Relaxed structures: Na3OCl

In Na3OCl, a fraction x of the Cl atoms was replaced by Br. Every composition used one cell of 10 atoms with 2 of these sites, and the atoms and the lattice relaxed.

Na3OCl (Pm-3m), relaxed in PW91 (SIESTA):
{"group": "Pm-3m", "cell": {"a": 4.55}, "sites": [["Cl", "1b", 0.5, 0.5, 0.5], ["Na", "3d", 0, 0, 0.5], ["O", "1a", 0, 0, 0]]}

Na6O2BrCl (Fm-3m), relaxed in PBEsol (VASP):
{"group": "Fm-3m", "cell": {"a": 9.032}, "sites": [["Br", "4a", 0, 0, 0], ["Cl", "4b", 0, 0, 0.5], ["Na", "24d", 0, 0.25, 0.25], ["O", "8c", 0.25, 0.25, 0.25]]}

Na6O2BrCl (Fm-3m), relaxed in PW91 (SIESTA):
{"group": "Fm-3m", "cell": {"a": 9.173}, "sites": [["Br", "4a", 0, 0, 0], ["Cl", "4b", 0, 0, 0.5], ["Na", "24d", 0, 0.25, 0.25], ["O", "8c", 0.25, 0.25, 0.25]]}

Na3OBr (Pm-3m), relaxed in PBEsol (VASP):
{"group": "Pm-3m", "cell": {"a": 4.549}, "sites": [["Br", "1b", 0.5, 0.5, 0.5], ["Na", "3d", 0, 0, 0.5], ["O", "1a", 0, 0, 0]]}

Na3OBr (Pm-3m), relaxed in PW91 (SIESTA):
{"group": "Pm-3m", "cell": {"a": 4.622}, "sites": [["Br", "1b", 0.5, 0.5, 0.5], ["Na", "3d", 0, 0, 0.5], ["O", "1a", 0, 0, 0]]}
